Relaxed structures: YZnGa5

In YZnGa5, every Y atom was replaced by Sc or Lu. Each began in the structure of YZnGa5, and the atoms and the lattice relaxed within its symmetry.

YZnGa5 (P4/mmm), relaxed in PBEsol (our DFT code):
{"group": "P4/mmm", "cell": {"a": 4.384, "c": 6.721}, "sites": [["Ga", "1c", 0.5, 0.5, 0], ["Ga", "4i", 0, 0.5, 0.2978], ["Y", "1a", 0, 0, 0], ["Zn", "1b", 0, 0, 0.5]]}

YZnGa5 (P4/mmm), relaxed in LDA (GPAW):
{"group": "P4/mmm", "cell": {"a": 4.328, "c": 6.66}, "sites": [["Ga", "1c", 0.5, 0.5, 0], ["Ga", "4i", 0, 0.5, 0.297], ["Y", "1a", 0, 0, 0], ["Zn", "1b", 0, 0, 0.5]]}

YZnGa5 (P4/mmm), relaxed in BEEF-vdW (VASP):
{"group": "P4/mmm", "cell": {"a": 4.521, "c": 6.847}, "sites": [["Ga", "1c", 0.5, 0.5, 0], ["Ga", "4i", 0, 0.5, 0.2959], ["Y", "1a", 0, 0, 0], ["Zn", "1b", 0, 0, 0.5]]}

YZnGa5 (P4/mmm), relaxed in r2SCAN+SOC (our DFT code):
{"group": "P4/mmm", "cell": {"a": 4.43, "c": 6.728}, "sites": [["Ga", "1c", 0.5, 0.5, 0], ["Ga", "4i", 0, 0.5, 0.2992], ["Y", "1a", 0, 0, 0], ["Zn", "1b", 0, 0, 0.5]]}

YZnGa5 (P4/mmm), relaxed in HSE06 (our DFT code):
{"group": "P4/mmm", "cell": {"a": 4.424, "c": 6.86}, "sites": [["Ga", "1c", 0.5, 0.5, 0], ["Ga", "4i", 0, 0.5, 0.2981], ["Y", "1a", 0, 0, 0], ["Zn", "1b", 0, 0, 0.5]]}

YZnGa5 (P4/mmm), relaxed in HISS (our DFT code):
{"group": "P4/mmm", "cell": {"a": 4.404, "c": 6.826}, "sites": [["Ga", "1c", 0.5, 0.5, 0], ["Ga", "4i", 0, 0.5, 0.2987], ["Y", "1a", 0, 0, 0], ["Zn", "1b", 0, 0, 0.5]]}

ScZnGa5 (P4/mmm), relaxed in LDA (GPAW):
{"group": "P4/mmm", "cell": {"a": 4.255, "c": 6.485}, "sites": [["Ga", "1c", 0.5, 0.5, 0], ["Ga", "4i", 0, 0.5, 0.2874], ["Sc", "1a", 0, 0, 0], ["Zn", "1b", 0, 0, 0.5]]}

ScZnGa5 (P4/mmm), relaxed in BEEF-vdW (VASP):
{"group": "P4/mmm", "cell": {"a": 4.45, "c": 6.641}, "sites": [["Ga", "1c", 0.5, 0.5, 0], ["Ga", "4i", 0, 0.5, 0.2863], ["Sc", "1a", 0, 0, 0], ["Zn", "1b", 0, 0, 0.5]]}

ScZnGa5 (P4/mmm), relaxed in r2SCAN+SOC (our DFT code):
{"group": "P4/mmm", "cell": {"a": 4.352, "c": 6.518}, "sites": [["Ga", "1c", 0.5, 0.5, 0], ["Ga", "4i", 0, 0.5, 0.289], ["Sc", "1a", 0, 0, 0], ["Zn", "1b", 0, 0, 0.5]]}

ScZnGa5 (P4/mmm), relaxed in HSE06 (our DFT code):
{"group": "P4/mmm", "cell": {"a": 4.32, "c": 6.739}, "sites": [["Ga", "1c", 0.5, 0.5, 0], ["Ga", "4i", 0, 0.5, 0.2879], ["Sc", "1a", 0, 0, 0], ["Zn", "1b", 0, 0, 0.5]]}

ScZnGa5 (P4/mmm), relaxed in HISS (our DFT code):
{"group": "P4/mmm", "cell": {"a": 4.295, "c": 6.701}, "sites": [["Ga", "1c", 0.5, 0.5, 0], ["Ga", "4i", 0, 0.5, 0.2885], ["Sc", "1a", 0, 0, 0], ["Zn", "1b", 0, 0, 0.5]]}

LuZnGa5 (P4/mmm), relaxed in r2SCAN (our DFT code):
{"group": "P4/mmm", "cell": {"a": 4.398, "c": 6.618}, "sites": [["Ga", "1c", 0.5, 0.5, 0], ["Ga", "4i", 0, 0.5, 0.2944], ["Lu", "1a", 0, 0, 0], ["Zn", "1b", 0, 0, 0.5]]}

LuZnGa5 (P4/mmm), relaxed in PBEsol (our DFT code):
{"group": "P4/mmm", "cell": {"a": 4.36, "c": 6.624}, "sites": [["Ga", "1c", 0.5, 0.5, 0], ["Ga", "4i", 0, 0.5, 0.2933], ["Lu", "1a", 0, 0, 0], ["Zn", "1b", 0, 0, 0.5]]}

LuZnGa5 (P4/mmm), relaxed in BEEF-vdW (VASP):
{"group": "P4/mmm", "cell": {"a": 4.491, "c": 6.796}, "sites": [["Ga", "1c", 0.5, 0.5, 0], ["Ga", "4i", 0, 0.5, 0.292], ["Lu", "1a", 0, 0, 0], ["Zn", "1b", 0, 0, 0.5]]}

LuZnGa5 (P4/mmm), relaxed in r2SCAN+SOC (our DFT code):
{"group": "P4/mmm", "cell": {"a": 4.397, "c": 6.611}, "sites": [["Ga", "1c", 0.5, 0.5, 0], ["Ga", "4i", 0, 0.5, 0.2942], ["Lu", "1a", 0, 0, 0], ["Zn", "1b", 0, 0, 0.5]]}

LuZnGa5 (P4/mmm), relaxed in HSE06 (our DFT code):
{"group": "P4/mmm", "cell": {"a": 4.376, "c": 6.859}, "sites": [["Ga", "1c", 0.5, 0.5, 0], ["Ga", "4i", 0, 0.5, 0.2951], ["Lu", "1a", 0, 0, 0], ["Zn", "1b", 0, 0, 0.5]]}

LuZnGa5 (P4/mmm), relaxed in HISS (our DFT code):
{"group": "P4/mmm", "cell": {"a": 4.359, "c": 6.789}, "sites": [["Ga", "1c", 0.5, 0.5, 0], ["Ga", "4i", 0, 0.5, 0.2952], ["Lu", "1a", 0, 0, 0], ["Zn", "1b", 0, 0, 0.5]]}

ScZnGa5 (P4/mmm), held on the lattice of YZnGa5, relaxed in r2SCAN (our DFT code):
{"group": "P4/mmm", "cell": {"a": 4.43, "c": 6.734}, "sites": [["Ga", "1c", 0.5, 0.5, 0], ["Ga", "4i", 0, 0.5, 0.2893], ["Sc", "1a", 0, 0, 0], ["Zn", "1b", 0, 0, 0.5]]}

ScZnGa5 (P4/mmm), held on the lattice of YZnGa5, relaxed in PBEsol (our DFT code):
{"group": "P4/mmm", "cell": {"a": 4.384, "c": 6.721}, "sites": [["Ga", "1c", 0.5, 0.5, 0], ["Ga", "4i", 0, 0.5, 0.2879], ["Sc", "1a", 0, 0, 0], ["Zn", "1b", 0, 0, 0.5]]}

ScZnGa5 (P4/mmm), held on the lattice of YZnGa5, relaxed in BEEF-vdW (VASP):
{"group": "P4/mmm", "cell": {"a": 4.52, "c": 6.848}, "sites": [["Ga", "1c", 0.5, 0.5, 0], ["Ga", "4i", 0, 0.5, 0.2851], ["Sc", "1a", 0, 0, 0], ["Zn", "1b", 0, 0, 0.5]]}

ScZnGa5 (P4/mmm), held on the lattice of YZnGa5, relaxed in r2SCAN+SOC (our DFT code):
{"group": "P4/mmm", "cell": {"a": 4.43, "c": 6.728}, "sites": [["Ga", "1c", 0.5, 0.5, 0], ["Ga", "4i", 0, 0.5, 0.2894], ["Sc", "1a", 0, 0, 0], ["Zn", "1b", 0, 0, 0.5]]}

ScZnGa5 (P4/mmm), held on the lattice of YZnGa5, relaxed in HSE06 (our DFT code):
{"group": "P4/mmm", "cell": {"a": 4.425, "c": 6.86}, "sites": [["Ga", "1c", 0.5, 0.5, 0], ["Ga", "4i", 0, 0.5, 0.2862], ["Sc", "1a", 0, 0, 0], ["Zn", "1b", 0, 0, 0.5]]}

ScZnGa5 (P4/mmm), held on the lattice of YZnGa5, relaxed in HISS (our DFT code):
{"group": "P4/mmm", "cell": {"a": 4.404, "c": 6.827}, "sites": [["Ga", "1c", 0.5, 0.5, 0], ["Ga", "4i", 0, 0.5, 0.2869], ["Sc", "1a", 0, 0, 0], ["Zn", "1b", 0, 0, 0.5]]}
